Relaxed structures: MnZnCl4

In a sheet of MnZnCl4, a fraction x of the Mn atoms was replaced by Mg. Every composition used one cell of 12 atoms with 2 of these sites, and the atoms and the in-plane lattice relaxed.

A sheet of MnZnCl4, spin-polarized, relaxed in PBE:
12
Lattice="0 -7.3024 0 6.3423 3.6512 0 0 0 15.797" pbc="T T F"
Cl 2.148 -3.651 6.53
Cl 5.25 -1.826 6.515
Cl 2.148 0 6.53
Cl 5.25 1.826 6.515
Mn 0 -3.651 7.899
Zn 3.171 -1.826 7.899
Mn 0 0 7.899
Zn 3.171 1.826 7.899
Cl 1.092 -5.477 9.282
Cl 4.194 -3.651 9.267
Cl 1.092 -1.826 9.282
Cl 4.194 0 9.267

A sheet of MgMnZn2Cl8, spin-polarized, relaxed in PBE:
12
Lattice="0 -7.2851 0 6.3173 3.6425 0 0 0 15.7783" pbc="T T F"
Cl 2.141 -3.643 6.519
Cl 5.238 -1.832 6.508
Cl 2.127 0 6.521
Cl 5.238 1.832 6.508
Mn 0 -3.643 7.889
Zn 3.159 -1.821 7.889
Mg 0 0 7.889
Zn 3.159 1.821 7.889
Cl 1.079 -5.474 9.27
Cl 4.19 -3.643 9.257
Cl 1.079 -1.811 9.27
Cl 4.176 0 9.26

A sheet of MgZnCl4, relaxed in PBE:
12
Lattice="0 -7.2728 0 6.2932 3.6364 0 0 0 15.7478" pbc="T T F"
Cl 2.121 -3.636 6.504
Cl 5.227 -1.818 6.497
Cl 2.121 0 6.504
Cl 5.227 1.818 6.497
Mg 0 -3.636 7.874
Zn 3.147 -1.818 7.874
Mg 0 0 7.874
Zn 3.147 1.818 7.874
Cl 4.172 -3.636 9.244
Cl 4.172 0 9.244
Cl 1.066 -5.455 9.251
Cl 1.066 -1.818 9.251
